Relaxed structures: Y3Sc2In3N8

Biaxial strain was applied to Y3Sc2In3N8 in the (010) plane. Positive strain is tensile. Indices refer to the conventional cell of the ordered crystal (Cm). On the hexagonal axes of the simpler crystal in which Y and In aren't told apart, (010) is of the type {11-20}. The atoms and the rest of the lattice relaxed, so that the only stress is the imposed one.

Y3Sc2In3N8 (Cm), relaxed in r2SCAN (VASP):
{"group": "Cm", "cell": {"a": 21.977, "b": 3.349, "c": 5.737, "beta": 95.66}, "sites": [["In", "2a", 0.1207, 0.5, 0.8742], ["In", "2a", 0.2512, 0.5, 0.2546], ["In", "2a", 0.3781, 0, 0.1227], ["N", "2a", 0.057, 0.5, 0.1878], ["N", "2a", 0.0577, 0, 0.6882], ["N", "2a", 0.1856, 0, 0.0627], ["N", "2a", 0.1867, 0.5, 0.5659], ["N", "2a", 0.3127, 0, 0.4331], ["N", "2a", 0.3151, 0.5, 0.9442], ["N", "2a", 0.4425, 0.5, 0.3109], ["N", "2a", 0.4425, 0, 0.8067], ["Sc", "2a", 0.0003, 0.5, 0.4979], ["Sc", "2a", 0.4997, 0.5, 0.9984], ["Y", "2a", 0.1236, 0, 0.3726], ["Y", "2a", 0.2492, 0, 0.7613], ["Y", "2a", 0.3773, 0.5, 0.6188]]}

Y3Sc2In3N8 (Cm), relaxed in PBEsol (VASP):
{"group": "Cm", "cell": {"a": 21.859, "b": 3.33, "c": 5.694, "beta": 95.8}, "sites": [["In", "2a", 0.1215, 0.5, 0.8781], ["In", "2a", 0.249, 0, 0.7444], ["In", "2a", 0.3795, 0, 0.1259], ["N", "2a", 0.0571, 0, 0.6887], ["N", "2a", 0.0571, 0.5, 0.1945], ["N", "2a", 0.1849, 0, 0.0576], ["N", "2a", 0.1871, 0.5, 0.5653], ["N", "2a", 0.3134, 0, 0.4338], ["N", "2a", 0.3146, 0.5, 0.9372], ["N", "2a", 0.4427, 0.5, 0.3126], ["N", "2a", 0.4434, 0, 0.8109], ["Sc", "2a", 0.0004, 0, 0.0018], ["Sc", "2a", 0.4996, 0, 0.502], ["Y", "2a", 0.1227, 0, 0.3822], ["Y", "2a", 0.2506, 0.5, 0.2377], ["Y", "2a", 0.3765, 0.5, 0.6272]]}

Y3Sc2In3N8 (Cm), +1% biaxial strain in the (010) plane, relaxed in r2SCAN (VASP):
{"group": "Cm", "cell": {"a": 22.198, "b": 3.331, "c": 5.794, "beta": 95.66}, "sites": [["In", "2a", 0.122, 0.5, 0.8769], ["In", "2a", 0.2486, 0, 0.7448], ["In", "2a", 0.3794, 0, 0.1266], ["N", "2a", 0.0574, 0.5, 0.1934], ["N", "2a", 0.0576, 0, 0.6887], ["N", "2a", 0.1847, 0, 0.0557], ["N", "2a", 0.1875, 0.5, 0.5661], ["N", "2a", 0.3133, 0, 0.4341], ["N", "2a", 0.3144, 0.5, 0.9373], ["N", "2a", 0.4421, 0.5, 0.3124], ["N", "2a", 0.4431, 0, 0.8125], ["Sc", "2a", 0.0003, 0, 0.0017], ["Sc", "2a", 0.4996, 0, 0.5024], ["Y", "2a", 0.1226, 0, 0.3804], ["Y", "2a", 0.2511, 0.5, 0.2385], ["Y", "2a", 0.3762, 0.5, 0.6284]]}

Y3Sc2In3N8 (Cm), +1% biaxial strain in the (010) plane, relaxed in PBEsol (VASP):
{"group": "Cm", "cell": {"a": 22.078, "b": 3.312, "c": 5.751, "beta": 95.8}, "sites": [["In", "2a", 0.1216, 0.5, 0.8777], ["In", "2a", 0.2487, 0, 0.7437], ["In", "2a", 0.3796, 0, 0.1269], ["N", "2a", 0.057, 0.5, 0.1947], ["N", "2a", 0.0573, 0, 0.6884], ["N", "2a", 0.1847, 0, 0.0576], ["N", "2a", 0.1873, 0.5, 0.5645], ["N", "2a", 0.3134, 0, 0.4338], ["N", "2a", 0.3145, 0.5, 0.9371], ["N", "2a", 0.4426, 0.5, 0.3132], ["N", "2a", 0.4435, 0, 0.8111], ["Sc", "2a", 0.0004, 0, 0.0019], ["Sc", "2a", 0.4996, 0, 0.5023], ["Y", "2a", 0.1226, 0, 0.3815], ["Y", "2a", 0.2509, 0.5, 0.2374], ["Y", "2a", 0.3764, 0.5, 0.6282]]}

Y3Sc2In3N8 (Cm), +2% biaxial strain in the (010) plane, relaxed in r2SCAN (VASP):
{"group": "Cm", "cell": {"a": 22.418, "b": 3.316, "c": 5.852, "beta": 95.66}, "sites": [["In", "2a", 0.1222, 0.5, 0.8763], ["In", "2a", 0.2483, 0, 0.7442], ["In", "2a", 0.3795, 0, 0.1277], ["N", "2a", 0.0572, 0.5, 0.1935], ["N", "2a", 0.0578, 0, 0.6881], ["N", "2a", 0.1845, 0, 0.0556], ["N", "2a", 0.1876, 0.5, 0.5654], ["N", "2a", 0.3134, 0, 0.4342], ["N", "2a", 0.3144, 0.5, 0.9374], ["N", "2a", 0.442, 0.5, 0.3131], ["N", "2a", 0.4432, 0, 0.8129], ["Sc", "2a", 0.0003, 0, 0.0017], ["Sc", "2a", 0.4996, 0, 0.5026], ["Y", "2a", 0.1225, 0, 0.3794], ["Y", "2a", 0.2514, 0.5, 0.2383], ["Y", "2a", 0.3761, 0.5, 0.6296]]}

Y3Sc2In3N8 (Cm), +2% biaxial strain in the (010) plane, relaxed in PBEsol (VASP):
{"group": "Cm", "cell": {"a": 22.296, "b": 3.296, "c": 5.808, "beta": 95.8}, "sites": [["In", "2a", 0.1218, 0.5, 0.8772], ["In", "2a", 0.2485, 0, 0.743], ["In", "2a", 0.3797, 0, 0.128], ["N", "2a", 0.0569, 0.5, 0.1948], ["N", "2a", 0.0574, 0, 0.6879], ["N", "2a", 0.1845, 0, 0.0575], ["N", "2a", 0.1875, 0.5, 0.5637], ["N", "2a", 0.3134, 0, 0.4338], ["N", "2a", 0.3145, 0.5, 0.9371], ["N", "2a", 0.4425, 0.5, 0.3139], ["N", "2a", 0.4436, 0, 0.8114], ["Sc", "2a", 0.0004, 0, 0.0019], ["Sc", "2a", 0.4996, 0, 0.5026], ["Y", "2a", 0.1224, 0, 0.3806], ["Y", "2a", 0.2512, 0.5, 0.2372], ["Y", "2a", 0.3763, 0.5, 0.6294]]}

Y3Sc2In3N8 (Cm), +3% biaxial strain in the (010) plane, relaxed in r2SCAN (VASP):
{"group": "Cm", "cell": {"a": 22.637, "b": 3.301, "c": 5.909, "beta": 95.66}, "sites": [["In", "2a", 0.1224, 0.5, 0.8754], ["In", "2a", 0.248, 0, 0.7436], ["In", "2a", 0.3796, 0, 0.129], ["N", "2a", 0.0571, 0.5, 0.1936], ["N", "2a", 0.058, 0, 0.6875], ["N", "2a", 0.1844, 0, 0.0554], ["N", "2a", 0.1878, 0.5, 0.5647], ["N", "2a", 0.3134, 0, 0.4343], ["N", "2a", 0.3144, 0.5, 0.9377], ["N", "2a", 0.4419, 0.5, 0.3139], ["N", "2a", 0.4433, 0, 0.8133], ["Sc", "2a", 0.0003, 0, 0.0016], ["Sc", "2a", 0.4996, 0, 0.5028], ["Y", "2a", 0.1223, 0, 0.3782], ["Y", "2a", 0.2517, 0.5, 0.2382], ["Y", "2a", 0.3759, 0.5, 0.6309]]}

Y3Sc2In3N8 (Cm), +3% biaxial strain in the (010) plane, relaxed in PBEsol (VASP):
{"group": "Cm", "cell": {"a": 22.515, "b": 3.28, "c": 5.865, "beta": 95.8}, "sites": [["In", "2a", 0.122, 0.5, 0.8764], ["In", "2a", 0.2482, 0, 0.7423], ["In", "2a", 0.3797, 0, 0.1293], ["N", "2a", 0.0567, 0.5, 0.1948], ["N", "2a", 0.0576, 0, 0.6872], ["N", "2a", 0.1843, 0, 0.0574], ["N", "2a", 0.1876, 0.5, 0.5629], ["N", "2a", 0.3134, 0, 0.434], ["N", "2a", 0.3145, 0.5, 0.9374], ["N", "2a", 0.4424, 0.5, 0.3146], ["N", "2a", 0.4437, 0, 0.8117], ["Sc", "2a", 0.0004, 0, 0.0019], ["Sc", "2a", 0.4995, 0, 0.5029], ["Y", "2a", 0.1223, 0, 0.3794], ["Y", "2a", 0.2515, 0.5, 0.2371], ["Y", "2a", 0.3761, 0.5, 0.6308]]}

Y3Sc2In3N8 (Cm), +3% biaxial strain in the (010) plane, other dimensions held, relaxed in r2SCAN (VASP):
{"group": "Cm", "cell": {"a": 22.637, "b": 3.349, "c": 5.909, "beta": 95.66}, "sites": [["In", "2a", 0.1224, 0.5, 0.8762], ["In", "2a", 0.2479, 0, 0.7434], ["In", "2a", 0.3797, 0, 0.128], ["N", "2a", 0.0573, 0.5, 0.1939], ["N", "2a", 0.0578, 0, 0.6879], ["N", "2a", 0.1847, 0, 0.0557], ["N", "2a", 0.1875, 0.5, 0.5651], ["N", "2a", 0.3133, 0, 0.4346], ["N", "2a", 0.3145, 0.5, 0.9378], ["N", "2a", 0.442, 0.5, 0.3131], ["N", "2a", 0.4432, 0, 0.8125], ["Sc", "2a", 0.0004, 0, 0.0014], ["Sc", "2a", 0.4996, 0, 0.503], ["Y", "2a", 0.1223, 0, 0.3791], ["Y", "2a", 0.2517, 0.5, 0.238], ["Y", "2a", 0.3759, 0.5, 0.6302]]}

Y3Sc2In3N8 (Cm), +3% biaxial strain in the (010) plane, other dimensions held, relaxed in PBEsol (VASP):
{"group": "Cm", "cell": {"a": 22.515, "b": 3.33, "c": 5.865, "beta": 95.8}, "sites": [["In", "2a", 0.122, 0.5, 0.8772], ["In", "2a", 0.2481, 0, 0.7422], ["In", "2a", 0.3798, 0, 0.1283], ["N", "2a", 0.0569, 0.5, 0.1952], ["N", "2a", 0.0574, 0, 0.6877], ["N", "2a", 0.1847, 0, 0.0578], ["N", "2a", 0.1873, 0.5, 0.5632], ["N", "2a", 0.3134, 0, 0.4343], ["N", "2a", 0.3146, 0.5, 0.9374], ["N", "2a", 0.4425, 0.5, 0.3139], ["N", "2a", 0.4435, 0, 0.8109], ["Sc", "2a", 0.0004, 0, 0.0018], ["Sc", "2a", 0.4995, 0, 0.503], ["Y", "2a", 0.1223, 0, 0.3803], ["Y", "2a", 0.2515, 0.5, 0.2368], ["Y", "2a", 0.3761, 0.5, 0.63]]}
